Relaxed structures: Mo2Re2SSe7

Hydrostatic pressure was applied to Mo2Re2SSe7. The atoms and the lattice relaxed at each pressure.

Mo2Re2SSe7 (P3m1), unstable to distortion according to a learned potential, relaxed in r2SCAN+D3(BJ) (VASP):
{"group": "P3m1", "cell": {"a": 3.294, "c": 25.475}, "sites": [["Mo", "1b", "1/3", "2/3", 0.1252], ["Mo", "1c", "2/3", "1/3", 0.3809], ["Re", "1b", "1/3", "2/3", 0.6237], ["Re", "1c", "2/3", "1/3", 0.8724], ["S", "1b", "1/3", "2/3", 0.4398], ["Se", "1b", "1/3", "2/3", 0.3153], ["Se", "1b", "1/3", "2/3", 0.8074], ["Se", "1b", "1/3", "2/3", 0.9361], ["Se", "1c", "2/3", "1/3", 0.0599], ["Se", "1c", "2/3", "1/3", 0.1904], ["Se", "1c", "2/3", "1/3", 0.5601], ["Se", "1c", "2/3", "1/3", 0.6887]]}

Mo2Re2SSe7 (P3m1), unstable to distortion according to a learned potential, relaxed in rev-vdW-DF2 (Quantum ESPRESSO):
{"group": "P3m1", "cell": {"a": 3.265, "c": 25.759}, "sites": [["Mo", "1b", "1/3", "2/3", 0.1256], ["Mo", "1c", "2/3", "1/3", 0.3808], ["Re", "1b", "1/3", "2/3", 0.6226], ["Re", "1c", "2/3", "1/3", 0.8733], ["S", "1b", "1/3", "2/3", 0.44], ["Se", "1b", "1/3", "2/3", 0.3148], ["Se", "1b", "1/3", "2/3", 0.8068], ["Se", "1b", "1/3", "2/3", 0.9382], ["Se", "1c", "2/3", "1/3", 0.06], ["Se", "1c", "2/3", "1/3", 0.1911], ["Se", "1c", "2/3", "1/3", 0.5578], ["Se", "1c", "2/3", "1/3", 0.6891]]}

Mo2Re2SSe7 (P3m1), at 2 GPa, relaxed in r2SCAN+D3(BJ) (VASP):
{"group": "P3m1", "cell": {"a": 3.258, "c": 24.996}, "sites": [["Mo", "1b", "1/3", "2/3", 0.1257], ["Mo", "1c", "2/3", "1/3", 0.3805], ["Re", "1b", "1/3", "2/3", 0.6227], ["Re", "1c", "2/3", "1/3", 0.8734], ["S", "1b", "1/3", "2/3", 0.4408], ["Se", "1b", "1/3", "2/3", 0.3132], ["Se", "1b", "1/3", "2/3", 0.8062], ["Se", "1b", "1/3", "2/3", 0.939], ["Se", "1c", "2/3", "1/3", 0.0589], ["Se", "1c", "2/3", "1/3", 0.1924], ["Se", "1c", "2/3", "1/3", 0.5572], ["Se", "1c", "2/3", "1/3", 0.6899]]}

Mo2Re2SSe7 (P3m1), at 2 GPa, relaxed in rev-vdW-DF2 (Quantum ESPRESSO):
{"group": "P3m1", "cell": {"a": 3.238, "c": 25.206}, "sites": [["Mo", "1b", "1/3", "2/3", 0.1262], ["Mo", "1c", "2/3", "1/3", 0.3802], ["Re", "1b", "1/3", "2/3", 0.6218], ["Re", "1c", "2/3", "1/3", 0.8742], ["S", "1b", "1/3", "2/3", 0.4408], ["Se", "1b", "1/3", "2/3", 0.3125], ["Se", "1b", "1/3", "2/3", 0.806], ["Se", "1b", "1/3", "2/3", 0.941], ["Se", "1c", "2/3", "1/3", 0.0589], ["Se", "1c", "2/3", "1/3", 0.1933], ["Se", "1c", "2/3", "1/3", 0.5551], ["Se", "1c", "2/3", "1/3", 0.6901]]}

Mo2Re2SSe7 (P3m1), at 4 GPa, relaxed in r2SCAN+D3(BJ) (VASP):
{"group": "P3m1", "cell": {"a": 3.232, "c": 24.671}, "sites": [["Mo", "1b", "1/3", "2/3", 0.126], ["Mo", "1c", "2/3", "1/3", 0.3802], ["Re", "1b", "1/3", "2/3", 0.6222], ["Re", "1c", "2/3", "1/3", 0.8739], ["S", "1b", "1/3", "2/3", 0.4415], ["Se", "1b", "1/3", "2/3", 0.3119], ["Se", "1b", "1/3", "2/3", 0.8055], ["Se", "1b", "1/3", "2/3", 0.941], ["Se", "1c", "2/3", "1/3", 0.0581], ["Se", "1c", "2/3", "1/3", 0.1938], ["Se", "1c", "2/3", "1/3", 0.5553], ["Se", "1c", "2/3", "1/3", 0.6907]]}

Mo2Re2SSe7 (P3m1), at 4 GPa, relaxed in rev-vdW-DF2 (Quantum ESPRESSO):
{"group": "P3m1", "cell": {"a": 3.215, "c": 24.837}, "sites": [["Mo", "1b", "1/3", "2/3", 0.1264], ["Mo", "1c", "2/3", "1/3", 0.38], ["Re", "1b", "1/3", "2/3", 0.6215], ["Re", "1c", "2/3", "1/3", 0.8745], ["S", "1b", "1/3", "2/3", 0.4417], ["Se", "1b", "1/3", "2/3", 0.3112], ["Se", "1b", "1/3", "2/3", 0.805], ["Se", "1b", "1/3", "2/3", 0.9427], ["Se", "1c", "2/3", "1/3", 0.058], ["Se", "1c", "2/3", "1/3", 0.1947], ["Se", "1c", "2/3", "1/3", 0.5534], ["Se", "1c", "2/3", "1/3", 0.691]]}

Mo2Re2SSe7 (P3m1), at 6 GPa, relaxed in r2SCAN+D3(BJ) (VASP):
{"group": "P3m1", "cell": {"a": 3.209, "c": 24.419}, "sites": [["Mo", "1b", "1/3", "2/3", 0.1262], ["Mo", "1c", "2/3", "1/3", 0.38], ["Re", "1b", "1/3", "2/3", 0.6219], ["Re", "1c", "2/3", "1/3", 0.8742], ["S", "1b", "1/3", "2/3", 0.4421], ["Se", "1b", "1/3", "2/3", 0.3108], ["Se", "1b", "1/3", "2/3", 0.8048], ["Se", "1b", "1/3", "2/3", 0.9424], ["Se", "1c", "2/3", "1/3", 0.0575], ["Se", "1c", "2/3", "1/3", 0.1948], ["Se", "1c", "2/3", "1/3", 0.5539], ["Se", "1c", "2/3", "1/3", 0.6914]]}

Mo2Re2SSe7 (P3m1), at 6 GPa, relaxed in rev-vdW-DF2 (Quantum ESPRESSO):
{"group": "P3m1", "cell": {"a": 3.19, "c": 24.565}, "sites": [["Mo", "1b", "1/3", "2/3", 0.1265], ["Mo", "1c", "2/3", "1/3", 0.3799], ["Re", "1b", "1/3", "2/3", 0.6214], ["Re", "1c", "2/3", "1/3", 0.8745], ["S", "1b", "1/3", "2/3", 0.4425], ["Se", "1b", "1/3", "2/3", 0.3101], ["Se", "1b", "1/3", "2/3", 0.8039], ["Se", "1b", "1/3", "2/3", 0.9441], ["Se", "1c", "2/3", "1/3", 0.0571], ["Se", "1c", "2/3", "1/3", 0.1957], ["Se", "1c", "2/3", "1/3", 0.5521], ["Se", "1c", "2/3", "1/3", 0.6922]]}
